Crystal record: WVP2 (P3m1)

This crystal was modelled from WMoP2 (P3m1; itself made from MoN by substitution) by replacing Mo by V.

We optimised the atoms and lattice with plane-wave r2SCAN in VASP, keeping the symmetry. For comparison we relaxed it with PBEsol (VASP) and the machine-learned potential PET-MAD-S 1.6.

Computing times, on virtual CPUs of a shared Intel Xeon server
Method | k-points | One run
r2SCAN (VASP) | 14×14×3 | not given
r2SCAN (GPAW) | 14×14×3 | 2.3 min on 8 CPUs
PBEsol (VASP) | 14×14×3 | not given
SCAN (VASP) | 14×14×3 | not given
PET-MAD-S 1.6 | n/a | under 1 s on 1 CPU
One run is the wall time to compute the 8-atom cell from scratch, at fixed geometry with those k-points, plus any analysis of its bands, orbitals and charges, which differs between methods.

The formation energy's elemental references include orthorhombic P. The density of states is a broadened average over interpolated bands, and can be 20% or more from the value at the Fermi level itself.

The crystal is trigonal (P3m1). Its primitive cell in POSCAR format:
WVP2
1.0
1.5946 -2.7618 0
-3.1891 0 0
0 0 -12.6076
P V W
4 2 2
Direct
0.3333 0.6667 0.6259
0.6667 0.3333 0.3664
0.6667 0.3333 0.1247
0.3333 0.6667 0.882
0 0 0.2478
0 0 0.0026
0 0 0.7531
0 0 0.4974

Method | Formation energy (eV/atom) | Volume per atom (Å³) | Bulk modulus (GPa) | Density of states at E_F (states/eV per atom)
r2SCAN | −0.646 | 13.88 | n/a | 0.51
PBEsol | −0.705 | 13.61 | n/a | 0.51
PET-MAD-S 1.6 | −0.659 | 13.90 | 205 | n/a

It has no band gap in r2SCAN, and the states at the Fermi level are mainly V d and W d.

At 0 K, PET-MAD-S 1.6 finds no imaginary vibration in a supercell of 32 atoms.